Relaxed structures: YSi2

The amount of Ta in YSi2 was varied, by putting it in place of one Y atom in cells of 54, 30 and 12 atoms. In each cell the atoms and the lattice relaxed.

Ta substituting for Y in YSi2 (I41/amd), 5.56% Ta, relaxed in r2SCAN:
54
Lattice="5.9356 5.9324 7.283 5.9407 -5.9324 -7.2871 -5.9356 5.9324 -7.283" pbc="T T T"
Si 0.05 -0.014 -13.458
Y 1.987 -0.068 -10.903
Si 3.529 -2.683 -9.855
Si 0.071 1.976 -9.735
Si 3.9 1.976 -9.734
Si -1.946 1.976 -8.526
Si 1.986 1.976 -8.393
Si 1.985 -1.9 -8.284
Y -3.953 3.961 -7.36
Y -0.015 0.042 -7.189
Y 3.985 0.042 -7.188
Y -0.015 3.909 -7.189
Y 3.985 3.909 -7.188
Si 5.986 -1.967 -6.175
Si -1.97 1.976 -6.17
Si 5.943 1.976 -6.167
Si -2.018 5.919 -6.172
Si 1.982 -1.974 -5.956
Si 1.985 1.976 -6.006
Si 1.982 5.926 -5.956
Si 6.019 -3.957 -4.879
Si -2.022 3.944 -4.851
Si 5.991 0.008 -4.849
Si 5.991 3.944 -4.849
Si 1.983 0.005 -4.741
Si 1.983 3.947 -4.741
Si 1.982 7.908 -4.725
Ta 7.93 1.976 -4.438
Y 0.027 1.976 -3.683
Y 3.936 1.976 -3.676
Y 4.028 -1.969 -3.627
Y 7.923 -1.912 -3.62
Y -0.065 5.92 -3.624
Y 4.028 5.921 -3.627
Si 6.381 0.71 -2.572
Si 9.465 0.702 -2.572
Si 6.381 3.242 -2.572
Si 1.98 -0.007 -2.364
Si 1.98 3.958 -2.364
Si 1.981 7.908 -2.413
Si 4.167 0.019 -1.333
Si -0.208 3.93 -1.332
Si 4.167 3.932 -1.333
Si -0.025 7.908 -1.237
Si 7.921 -0.081 -1.001
Y 1.98 1.976 -0.106
Y 1.982 5.923 -0.077
Y 5.949 1.976 0.189
Y 9.887 1.976 0.19
Si 3.917 3.965 1.111
Si 3.882 1.976 2.407
Si 3.914 5.94 2.432
Y 5.871 3.964 3.659
Si 5.727 5.954 5.951

Ta substituting for Y in YSi2 (I41/amd), 5.56% Ta, relaxed in PBEsol:
54
Lattice="5.8409 5.8542 7.3152 5.8404 -5.8542 -7.3148 -5.8409 5.8542 -7.3152" pbc="T T T"
Si 0.056 -0.009 -13.537
Y 1.949 -0.089 -10.929
Si 3.472 -2.633 -9.888
Si 0.071 1.95 -9.795
Si 3.826 1.95 -9.795
Si -1.907 1.95 -8.547
Si 1.949 1.95 -8.41
Si 1.949 -1.86 -8.303
Y -3.892 3.905 -7.404
Y -0.012 0.038 -7.208
Y 3.91 0.038 -7.208
Y -0.012 3.862 -7.208
Y 3.91 3.862 -7.208
Si 5.897 -1.946 -6.222
Si -1.938 1.95 -6.196
Si 5.836 1.95 -6.197
Si -1.999 5.845 -6.221
Si 1.949 -1.945 -5.979
Si 1.949 1.95 -6.033
Si 1.949 5.845 -5.979
Si 5.936 -3.905 -4.896
Si 5.884 -0.002 -4.87
Si -1.986 3.901 -4.869
Si 5.884 3.901 -4.87
Si 1.949 0.005 -4.743
Si 1.949 3.894 -4.743
Si 1.949 7.804 -4.735
Ta 7.789 1.95 -4.447
Y 0.02 1.95 -3.703
Y 3.878 1.95 -3.703
Y 3.963 -1.94 -3.641
Y 7.79 -1.866 -3.614
Y -0.064 5.84 -3.642
Y 3.963 5.839 -3.641
Si 6.265 0.676 -2.573
Si 9.313 0.678 -2.573
Si 6.265 3.223 -2.573
Si 1.949 -0.006 -2.367
Si 1.949 3.905 -2.367
Si 1.949 7.804 -2.425
Si 4.129 0.021 -1.342
Si -0.23 3.879 -1.343
Si 4.129 3.878 -1.342
Si -0.035 7.804 -1.233
Si 7.79 -0.095 -0.988
Y 1.949 1.95 -0.13
Y 1.949 5.848 -0.089
Y 5.864 1.95 0.201
Y 9.716 1.95 0.201
Si 3.842 3.909 1.094
Si 3.803 1.95 2.419
Si 3.854 5.853 2.446
Y 5.776 3.914 3.674
Si 5.61 5.875 5.972

Ta substituting for Y in YSi2 (I41/amd), 5.56% Ta, relaxed in HSE06:
54
Lattice="5.8842 5.8814 7.3561 5.8896 -5.8814 -7.3604 -5.8842 5.8814 -7.3561" pbc="T T T"
Si 0.063 -0.013 -13.613
Y 1.97 -0.086 -10.999
Si 3.497 -2.645 -9.946
Si 0.077 1.959 -9.842
Si 3.86 1.959 -9.842
Si -1.927 1.959 -8.601
Si 1.969 1.959 -8.454
Si 1.968 -1.89 -8.352
Y -3.92 3.924 -7.445
Y -0.016 0.037 -7.261
Y 3.951 0.036 -7.26
Y -0.016 3.881 -7.261
Y 3.951 3.881 -7.26
Si 5.948 -1.951 -6.257
Si -2.015 5.87 -6.256
Si -1.955 1.959 -6.236
Si 5.892 1.959 -6.232
Si 1.968 1.959 -6.064
Si 1.965 -1.961 -6.016
Si 1.965 5.879 -6.016
Si 5.986 -3.923 -4.936
Si 5.942 0.005 -4.896
Si -2.006 3.914 -4.9
Si 5.942 3.913 -4.896
Si 1.966 0.004 -4.778
Si 1.966 3.914 -4.778
Si 1.965 7.84 -4.752
Ta 7.862 1.959 -4.47
Y 4.001 -1.946 -3.663
Y 0.016 1.959 -3.724
Y 3.914 1.959 -3.717
Y -0.072 5.862 -3.66
Y 4.001 5.863 -3.663
Y 7.854 -1.878 -3.643
Si 6.33 0.691 -2.589
Si 9.381 0.681 -2.59
Si 6.33 3.226 -2.589
Si 1.963 -0.006 -2.392
Si 1.963 3.923 -2.392
Si 1.964 7.84 -2.438
Si 4.145 0.024 -1.354
Si -0.219 3.89 -1.352
Si 4.145 3.894 -1.354
Si -0.027 7.84 -1.238
Si 7.852 -0.074 -0.996
Y 1.963 1.959 -0.141
Y 1.964 5.875 -0.089
Y 5.9 1.959 0.202
Y 9.8 1.959 0.204
Si 3.87 3.929 1.101
Si 3.83 1.959 2.423
Si 3.878 5.885 2.456
Y 5.812 3.937 3.696
Si 5.665 5.909 6.004

Ta substituting for Y in YSi2 (I41/amd), 25% Ta, relaxed in r2SCAN:
12
Lattice="3.8298 3.8219 0.395 -3.8141 3.8176 0.5623 -2.0691 2.8542 8.169" pbc="T T T"
Si 0.169 3.364 1.642
Si 0.177 7.463 2.156
Si -0.879 1.447 2.602
Si 0.476 5.272 3.021
Y -2.077 5.05 4.761
Ta 1.789 4.977 5.291
Si -0.121 6.81 5.963
Si -3.942 6.86 6.052
Si -2.007 2.897 6.953
Si -2 6.599 7.417
Y -0.091 8.453 8.544
Y -3.817 8.432 8.775

Ta substituting for Y in YSi2 (I41/amd), 25% Ta, relaxed in PBEsol:
12
Lattice="3.802 3.7893 0.347 -3.786 3.7733 0.6033 -2.1461 2.8259 8.106" pbc="T T T"
Si 0.236 3.259 1.65
Si -3.557 3.658 1.829
Si -0.975 1.425 2.625
Si 0.372 5.218 2.985
Y -2.151 5.007 4.698
Ta 1.677 4.932 5.23
Si -0.203 6.756 5.857
Si -3.997 6.791 5.989
Si -2.055 2.896 6.909
Si -2.048 6.504 7.363
Y -0.162 8.373 8.447
Y -3.812 8.344 8.739

Ta substituting for Y in YSi2 (I41/amd), 25% Ta, relaxed in HSE06:
12
Lattice="3.8188 3.8111 0.381 -3.8026 3.8026 0.577 -2.0926 2.8478 8.1483" pbc="T T T"
Si 0.202 3.32 1.652
Si 0.209 7.461 2.172
Si -0.931 1.44 2.601
Si 0.439 5.253 3.008
Y -2.103 5.041 4.74
Ta 1.755 4.966 5.272
Si -0.147 6.793 5.929
Si -3.957 6.843 6.032
Si -2.02 2.904 6.944
Si -2.013 6.566 7.405
Y -0.115 8.429 8.511
Y -3.808 8.406 8.763
